WRu2Pt (Fm-3m)

This crystal was modelled from WRu2Al (Fm-3m; itself made from NbRu2Al by substitution) by replacing Al by Pt.

How was it computed?
PBEsol: plane-wave DFT (our DFT code), gave the structure
PET-MAD-S 1.6: machine-learned potential, relaxed for itself
PBE: plane-wave DFT (Quantum ESPRESSO), relaxed for itself

Computing times, on virtual CPUs of a shared Intel Xeon (Granite Rapids) server
Method | k-points | One run
PBEsol (our DFT code) | 11×11×11 | 18 s on 1 CPU
PBE (Quantum ESPRESSO) | 11×11×11 | not given
r2SCAN+SOC (our DFT code) | 11×11×11 | 2.5 min on 1 CPU
PET-MAD-S 1.6 | n/a | under 1 s on 1 CPU
One run is the wall time to compute the 4-atom cell from scratch, at fixed geometry with those k-points, plus any analysis of its bands, orbitals and charges, which differs between methods.

A machine-learned potential finds that this structure, once disturbed, distorts and gains at least 357 meV per atom. The density of states is a broadened average over interpolated bands, and can be 20% or more from the value at the Fermi level itself. The Fermi velocity is from interpolated bands, which at times puts it 10 to 20% too low.

Where are the atoms?
The crystal is cubic, Fm-3m (No. 225), with a = 6.146 Å. Its sites are Pt 4a (0, 0, 0); Ru 8c (1/4, 1/4, 1/4); W 4b (0, 0, 1/2).

What does the calculation predict?
Formation energy (eV/atom): PBEsol gives 0.203, PET-MAD-S 1.6 gives 0.167, PBE gives 0.191
Volume per atom (Å³): PBEsol gives 14.51, PET-MAD-S 1.6 gives 14.66, PBE gives 14.98
Density of states at E_F (states/eV per atom): PBEsol gives 1.03, PBE gives 1.08
Highest phonon at Γ (cm⁻¹): PBEsol gives 183, PET-MAD-S 1.6 gives 161
Mean Fermi velocity (10⁵ m/s): PBEsol gives 3.9, PBE gives 3.7

It has no band gap in PBEsol, and the states at the Fermi level are mainly Ru d and Pt d.

What is known of its stability?
At 0 K, PBEsol finds it unstable against strain. In PBEsol it is unstable against its elements.